Computed properties of Ti2Ge2O7 (C2/m)

Ti2Ge2O7 was modelled from Sc2Si2O7 (C2/m) by replacing Sc by Ti, then replacing Si by Ge.

How was it computed?
Structure relaxed by PBEsol in our DFT code. Relaxed separately: the machine-learned potential MACE-MPA-0 and r2SCAN (our DFT code).

Computing times, on virtual CPUs of a shared AMD EPYC server
Method | k-points | One run
PBEsol (our DFT code) | 6×6×7 | 82 s on 1 CPU
r2SCAN (our DFT code) | 6×6×7 | 64 s on 1 CPU
TM (VASP) | 6×6×7 | not given
MACE-MPA-0 | n/a | under 1 s on 1 CPU
PBEsol+DMFT (w2dynamics) | 8×8×6 | not given
One run is the wall time to compute the 11-atom cell from scratch, at fixed geometry with those k-points, plus any analysis of its bands, orbitals and charges, which differs between methods. DMFT's k-points and times are for primitive cells, which can have fewer atoms, and one run covers its bands and all the iterations of its loop.

The density of states is a broadened average over interpolated bands, and can be 20% or more from the value at the Fermi level itself. The spins were started parallel, and another order may lie lower.

Where are the atoms?
The crystal is monoclinic (C2/m). Its primitive cell in extended XYZ format, in Å:
11
Lattice="3.0972 -4.0995 0.0038 3.0972 4.0995 0.0038 -0.9794 0 5.1278" pbc="T T T"
O -0.49 0 2.564
O 1.933 0 3.722
O 3.282 0 1.414
O 1.267 1.461 0.991
O 3.948 -1.461 4.144
O 3.948 1.461 4.144
O 1.267 -1.461 0.991
Ge 1.148 0 2.032
Ge 4.067 0 3.103
Ti 3.097 -1.45 0.004
Ti 3.097 1.45 0.004

What is known of its stability?
At 0 K, PBEsol finds a vibration that is very soft or unstable.

What does the calculation predict?
Property | PBEsol | MACE-MPA-0 | r2SCAN
Band gap (eV) | 0.00 | n/a | 0.41
Formation energy (eV/atom) | −2.197 | −2.323 | n/a
Spin moment per atom (μB) | 0.05 | n/a | 0.18
Volume per atom (Å³) | 11.84 | 12.19 | n/a
Bulk modulus (GPa) | 150 | 147 | n/a
Density of states within 0.4 eV of E_F (states/eV per atom) | 0.42 | n/a | n/a

It has no band gap in PBEsol, and the states at the Fermi level are mainly Ti d. The hybrid HSE06 in our DFT code has no result, as its electronic state failed the program's own checks. The hybrid HSE06 in the program VASP has no result, as it failed a test of convergence. Dynamical mean-field theory (PBEsol+DMFT in w2dynamics; U = 4.6 eV and J = 0.57 eV on Ti d; a static U of 8 eV on O p) describes the paramagnet at 600 K. Such results depend on U and J, and some true Mott insulators stay metals. The paramagnet is a Fermi liquid. It has a mass enhancement of 2.4 and no large unscreened d moment.